Relaxed structures: ZrTi3Sb2P2

In ZrTi3Sb2P2, every Zr atom was replaced by Sc, Nb or Ta. Each began in the structure of ZrTi3Sb2P2, and the atoms and the lattice relaxed within its symmetry.

ZrTi3Sb2P2 (P3m1), relaxed in optB86b-vdW (VASP):
{"group": "P3m1", "cell": {"a": 3.678, "c": 12.743}, "sites": [["P", "1c", "2/3", "1/3", 0.4019], ["P", "1c", "2/3", "1/3", 0.8856], ["Sb", "1a", 0, 0, 0.6448], ["Sb", "1b", "1/3", "2/3", 0.1603], ["Ti", "1a", 0, 0, 0.3044], ["Ti", "1b", "1/3", "2/3", 0.4993], ["Ti", "1b", "1/3", "2/3", 0.7905], ["Zr", "1a", 0, 0, 0.9998]]}

ZrTi3Sb2P2 (P3m1), relaxed in r2SCAN+SOC (our DFT code):
{"group": "P3m1", "cell": {"a": 3.695, "c": 12.737}, "sites": [["P", "1c", "2/3", "1/3", 0.4019], ["P", "1c", "2/3", "1/3", 0.886], ["Sb", "1a", 0, 0, 0.6449], ["Sb", "1b", "1/3", "2/3", 0.16], ["Ti", "1a", 0, 0, 0.304], ["Ti", "1b", "1/3", "2/3", 0.4996], ["Ti", "1b", "1/3", "2/3", 0.7904], ["Zr", "1a", 0, 0, 0]]}

ZrTi3Sb2P2 (P3m1), relaxed in MS-B86bl (VASP):
{"group": "P3m1", "cell": {"a": 3.68, "c": 12.779}, "sites": [["P", "1c", "2/3", "1/3", 0.4017], ["P", "1c", "2/3", "1/3", 0.886], ["Sb", "1a", 0, 0, 0.645], ["Sb", "1b", "1/3", "2/3", 0.16], ["Ti", "1a", 0, 0, 0.3038], ["Ti", "1b", "1/3", "2/3", 0.4998], ["Ti", "1b", "1/3", "2/3", 0.7907], ["Zr", "1a", 0, 0, 0.9998]]}

ZrTi3Sb2P2 (P3m1), relaxed in HSE06 (our DFT code):
{"group": "P3m1", "cell": {"a": 3.663, "c": 12.687}, "sites": [["P", "1c", "2/3", "1/3", 0.402], ["P", "1c", "2/3", "1/3", 0.8852], ["Sb", "1a", 0, 0, 0.6449], ["Sb", "1b", "1/3", "2/3", 0.1608], ["Ti", "1a", 0, 0, 0.3046], ["Ti", "1b", "1/3", "2/3", 0.4993], ["Ti", "1b", "1/3", "2/3", 0.7905], ["Zr", "1a", 0, 0, 0.9996]]}

ScTi3Sb2P2 (P3m1), relaxed in PBEsol (our DFT code):
{"group": "P3m1", "cell": {"a": 3.625, "c": 12.836}, "sites": [["P", "1c", "2/3", "1/3", 0.4014], ["P", "1c", "2/3", "1/3", 0.8877], ["Sb", "1a", 0, 0, 0.6436], ["Sb", "1b", "1/3", "2/3", 0.1612], ["Sc", "1a", 0, 0, 0.0016], ["Ti", "1a", 0, 0, 0.3046], ["Ti", "1b", "1/3", "2/3", 0.4988], ["Ti", "1b", "1/3", "2/3", 0.7879]]}

ScTi3Sb2P2 (P3m1), relaxed in MS-B86bl (VASP):
{"group": "P3m1", "cell": {"a": 3.67, "c": 12.943}, "sites": [["P", "1c", "2/3", "1/3", 0.4015], ["P", "1c", "2/3", "1/3", 0.8871], ["Sb", "1a", 0, 0, 0.643], ["Sb", "1b", "1/3", "2/3", 0.1626], ["Sc", "1a", 0, 0, 0.0027], ["Ti", "1a", 0, 0, 0.3043], ["Ti", "1b", "1/3", "2/3", 0.4989], ["Ti", "1b", "1/3", "2/3", 0.7867]]}

ScTi3Sb2P2 (P3m1), relaxed in HSE06 (our DFT code):
{"group": "P3m1", "cell": {"a": 3.65, "c": 12.829}, "sites": [["P", "1c", "2/3", "1/3", 0.4013], ["P", "1c", "2/3", "1/3", 0.8874], ["Sb", "1a", 0, 0, 0.6434], ["Sb", "1b", "1/3", "2/3", 0.1625], ["Sc", "1a", 0, 0, 0.0023], ["Ti", "1a", 0, 0, 0.3041], ["Ti", "1b", "1/3", "2/3", 0.4986], ["Ti", "1b", "1/3", "2/3", 0.7873]]}

NbTi3Sb2P2 (P3m1), relaxed in PBEsol (our DFT code):
{"group": "P3m1", "cell": {"a": 3.615, "c": 12.484}, "sites": [["Nb", "1a", 0, 0, 0.9967], ["P", "1c", "2/3", "1/3", 0.4001], ["P", "1c", "2/3", "1/3", 0.8924], ["Sb", "1a", 0, 0, 0.6479], ["Sb", "1b", "1/3", "2/3", 0.152], ["Ti", "1a", 0, 0, 0.3013], ["Ti", "1b", "1/3", "2/3", 0.499], ["Ti", "1b", "1/3", "2/3", 0.7975]]}

NbTi3Sb2P2 (P3m1), relaxed in MS-B86bl (VASP):
{"group": "P3m1", "cell": {"a": 3.644, "c": 12.589}, "sites": [["Nb", "1a", 0, 0, 0.9969], ["P", "1c", "2/3", "1/3", 0.3995], ["P", "1c", "2/3", "1/3", 0.8936], ["Sb", "1a", 0, 0, 0.6484], ["Sb", "1b", "1/3", "2/3", 0.151], ["Ti", "1a", 0, 0, 0.2997], ["Ti", "1b", "1/3", "2/3", 0.4995], ["Ti", "1b", "1/3", "2/3", 0.7983]]}

NbTi3Sb2P2 (P3m1), relaxed in HSE06 (our DFT code):
{"group": "P3m1", "cell": {"a": 3.631, "c": 12.466}, "sites": [["Nb", "1a", 0, 0, 0.9962], ["P", "1c", "2/3", "1/3", 0.4], ["P", "1c", "2/3", "1/3", 0.8927], ["Sb", "1a", 0, 0, 0.648], ["Sb", "1b", "1/3", "2/3", 0.1517], ["Ti", "1a", 0, 0, 0.3008], ["Ti", "1b", "1/3", "2/3", 0.4992], ["Ti", "1b", "1/3", "2/3", 0.7982]]}

TaTi3Sb2P2 (P3m1), relaxed in PBEsol (our DFT code):
{"group": "P3m1", "cell": {"a": 3.618, "c": 12.445}, "sites": [["P", "1c", "2/3", "1/3", 0.3998], ["P", "1c", "2/3", "1/3", 0.8932], ["Sb", "1a", 0, 0, 0.648], ["Sb", "1b", "1/3", "2/3", 0.1513], ["Ta", "1a", 0, 0, 0.9967], ["Ti", "1a", 0, 0, 0.301], ["Ti", "1b", "1/3", "2/3", 0.4987], ["Ti", "1b", "1/3", "2/3", 0.7981]]}

TaTi3Sb2P2 (P3m1), relaxed in optB86b-vdW (VASP):
{"group": "P3m1", "cell": {"a": 3.648, "c": 12.519}, "sites": [["P", "1c", "2/3", "1/3", 0.3997], ["P", "1c", "2/3", "1/3", 0.8934], ["Sb", "1a", 0, 0, 0.648], ["Sb", "1b", "1/3", "2/3", 0.1512], ["Ta", "1a", 0, 0, 0.9967], ["Ti", "1a", 0, 0, 0.3008], ["Ti", "1b", "1/3", "2/3", 0.4987], ["Ti", "1b", "1/3", "2/3", 0.7982]]}

TaTi3Sb2P2 (P3m1), relaxed in r2SCAN+SOC (our DFT code):
{"group": "P3m1", "cell": {"a": 3.659, "c": 12.511}, "sites": [["P", "1c", "2/3", "1/3", 0.3994], ["P", "1c", "2/3", "1/3", 0.8944], ["Sb", "1a", 0, 0, 0.6482], ["Sb", "1b", "1/3", "2/3", 0.1503], ["Ta", "1a", 0, 0, 0.9967], ["Ti", "1a", 0, 0, 0.3003], ["Ti", "1b", "1/3", "2/3", 0.4989], ["Ti", "1b", "1/3", "2/3", 0.7987]]}

TaTi3Sb2P2 (P3m1), relaxed in MS-B86bl (VASP):
{"group": "P3m1", "cell": {"a": 3.645, "c": 12.549}, "sites": [["P", "1c", "2/3", "1/3", 0.3992], ["P", "1c", "2/3", "1/3", 0.8947], ["Sb", "1a", 0, 0, 0.6486], ["Sb", "1b", "1/3", "2/3", 0.15], ["Ta", "1a", 0, 0, 0.9967], ["Ti", "1a", 0, 0, 0.2993], ["Ti", "1b", "1/3", "2/3", 0.4993], ["Ti", "1b", "1/3", "2/3", 0.799]]}

TaTi3Sb2P2 (P3m1), relaxed in HSE06 (our DFT code):
{"group": "P3m1", "cell": {"a": 3.635, "c": 12.432}, "sites": [["P", "1c", "2/3", "1/3", 0.3998], ["P", "1c", "2/3", "1/3", 0.8931], ["Sb", "1a", 0, 0, 0.6481], ["Sb", "1b", "1/3", "2/3", 0.1512], ["Ta", "1a", 0, 0, 0.9962], ["Ti", "1a", 0, 0, 0.3007], ["Ti", "1b", "1/3", "2/3", 0.499], ["Ti", "1b", "1/3", "2/3", 0.7987]]}

TaTi3Sb2P2 (P3m1), held on the lattice of ZrTi3Sb2P2, relaxed in r2SCAN (our DFT code):
{"group": "P3m1", "cell": {"a": 3.695, "c": 12.739}, "sites": [["P", "1c", "2/3", "1/3", 0.3992], ["P", "1c", "2/3", "1/3", 0.8952], ["Sb", "1a", 0, 0, 0.6485], ["Sb", "1b", "1/3", "2/3", 0.1492], ["Ta", "1a", 0, 0, 0.9962], ["Ti", "1a", 0, 0, 0.3005], ["Ti", "1b", "1/3", "2/3", 0.4984], ["Ti", "1b", "1/3", "2/3", 0.7996]]}

TaTi3Sb2P2 (P3m1), held on the lattice of ZrTi3Sb2P2, relaxed in PBEsol (our DFT code):
{"group": "P3m1", "cell": {"a": 3.647, "c": 12.669}, "sites": [["P", "1c", "2/3", "1/3", 0.3995], ["P", "1c", "2/3", "1/3", 0.894], ["Sb", "1a", 0, 0, 0.6482], ["Sb", "1b", "1/3", "2/3", 0.1502], ["Ta", "1a", 0, 0, 0.9963], ["Ti", "1a", 0, 0, 0.3012], ["Ti", "1b", "1/3", "2/3", 0.4981], ["Ti", "1b", "1/3", "2/3", 0.7992]]}

TaTi3Sb2P2 (P3m1), held on the lattice of ZrTi3Sb2P2, relaxed in MS-B86bl (VASP):
{"group": "P3m1", "cell": {"a": 3.68, "c": 12.779}, "sites": [["P", "1c", "2/3", "1/3", 0.3991], ["P", "1c", "2/3", "1/3", 0.8955], ["Sb", "1a", 0, 0, 0.6488], ["Sb", "1b", "1/3", "2/3", 0.1489], ["Ta", "1a", 0, 0, 0.9961], ["Ti", "1a", 0, 0, 0.2997], ["Ti", "1b", "1/3", "2/3", 0.4989], ["Ti", "1b", "1/3", "2/3", 0.7997]]}

TaTi3Sb2P2 (P3m1), held on the lattice of ZrTi3Sb2P2, relaxed in HSE06 (our DFT code):
{"group": "P3m1", "cell": {"a": 3.663, "c": 12.687}, "sites": [["P", "1c", "2/3", "1/3", 0.3995], ["P", "1c", "2/3", "1/3", 0.894], ["Sb", "1a", 0, 0, 0.6483], ["Sb", "1b", "1/3", "2/3", 0.1501], ["Ta", "1a", 0, 0, 0.9957], ["Ti", "1a", 0, 0, 0.301], ["Ti", "1b", "1/3", "2/3", 0.4984], ["Ti", "1b", "1/3", "2/3", 0.7998]]}
